Relaxed structures: In2GaSe3

Sheets with different numbers of layers were taken from layered In2GaSe3, stacked as in the bulk. Each sheet stands free in vacuum, and its atoms and in-plane lattice relaxed.

In2GaSe3 (Cm), relaxed in PBE+D3(BJ) (VASP):
{"group": "Cm", "cell": {"a": 20.154, "b": 3.949, "c": 9.351, "beta": 116.31}, "sites": [["Ga", "2a", 0.094, 0.5, 0.5076], ["Ga", "2a", 0.1596, 0.5, 0.337], ["In", "2a", 0.2607, 0, 0.8619], ["In", "2a", 0.334, 0, 0.6713], ["In", "2a", 0.4263, 0.5, 0.1854], ["In", "2a", 0.4998, 0.5, 0.9954], ["Se", "2a", 0.0946, 0.5, 0.0401], ["Se", "2a", 0.1144, 0, 0.6892], ["Se", "2a", 0.2411, 0, 0.3617], ["Se", "2a", 0.2796, 0.5, 0.0652], ["Se", "2a", 0.4235, 0.5, 0.6802], ["Se", "2a", 0.457, 0, 0.3934]]}

A sheet of In2GaSe3 (Cm), 1 layer, relaxed in PBE+D3(BJ) (VASP):
12
Lattice="10.4392 0 0 -0.7443 3.8711 0 0 0 18.5332" pbc="T T F"
Se 2.252 0.433 6.473
Se 8.82 1.696 6.659
Se 5.378 3.041 6.865
In 0.024 0.005 7.866
In 2.96 2.576 7.867
Ga 6.78 1.304 8.018
Ga 6.78 1.304 10.493
In 0.024 0.005 10.645
In 2.96 2.576 10.644
Se 5.378 3.041 11.646
Se 8.82 1.696 11.852
Se 2.252 0.433 12.038

A sheet of In2GaSe3 (Cm), 2 layers, relaxed in PBE+D3(BJ) (VASP):
24
Lattice="10.4438 -0.0018 0 -0.7453 3.8763 0 0 0 26.7588" pbc="T T F"
Se 2.268 0.436 6.461
Se 8.815 1.695 6.649
Se 5.384 3.045 6.874
In 0.03 0.006 7.834
In 2.962 2.579 7.867
Ga 6.782 1.304 8.025
Ga 6.785 1.305 10.504
In 0.038 0.007 10.606
In 2.967 2.58 10.646
Se 5.383 3.045 11.658
Se 8.852 1.702 11.816
Se 2.247 0.432 12.018
Se 7.587 3.468 14.736
Se 4.462 0.858 14.883
Se 1.001 2.202 15.095
In 9.035 1.737 16.122
In 5.351 3.039 16.097
Ga 2.413 0.464 16.234
Ga 2.417 0.465 18.713
In 9.037 1.737 18.895
In 5.354 3.039 18.877
Se 1.021 2.206 19.87
Se 4.453 0.856 20.078
Se 7.577 3.467 20.281
